Computed properties of In3GaPSb3 (Amm2)

In3GaPSb3 was built from Ga4PSb3 (Amm2; itself made from GaSb by substitution) by replacing 75% of the Ga by In in an ordered pattern.

How was it computed?
The geometry is from PBEsol (VASP, 450 eV cutoff) under symmetry constraints. Values from the machine-learned potential MACE-MPA-0 follow a separate relaxation.

Computing times, on virtual CPUs of a shared server
Method | k-points | One run
PBEsol (VASP) | 9×6×6 | 2.8 min on 2 CPUs
MACE-MPA-0 | n/a | under 1 s on 1 CPU
One run is the wall time to compute the 8-atom cell from scratch, at fixed geometry with those k-points, plus any analysis of its bands, orbitals and charges, which differs between methods.

The density of states is a broadened average over interpolated bands, and can be 20% or more from the value at the Fermi level itself. The formation energy's elemental references include orthorhombic P.

Where are the atoms?
{"space_group": "Amm2 (No. 38)", "abc_angstrom": [4.411, 8.894, 12.54], "angles": [90, 90, 90], "sites": [["P", "2a", 0, 0, 0.3835], ["In", "4d", 0, 0.2329, 0.257], ["In", "2b", 0.5, 0, 0.0028], ["Ga", "2b", 0.5, 0, 0.4865], ["Sb", "2a", 0, 0, 0.8724], ["Sb", "4e", 0.5, 0.2615, 0.1204]]}

What is known of its stability?
At 0 K, MACE-MPA-0 finds no imaginary vibration in a supercell of 16 atoms. Its PBEsol energy of mixing from Ga4PSb3 and In4PSb3 in the Amm2 structure is +42 meV/atom.

What does the calculation predict?
Formation energy (eV/atom): PBEsol gives −0.044, MACE-MPA-0 gives −0.103
Volume per atom (Å³): PBEsol gives 30.75, MACE-MPA-0 gives 32.26
Bulk modulus (GPa): MACE-MPA-0 gives 44
Density of states within 0.4 eV of E_F (states/eV per atom): PBEsol gives 0.13

It has no band gap in PBEsol.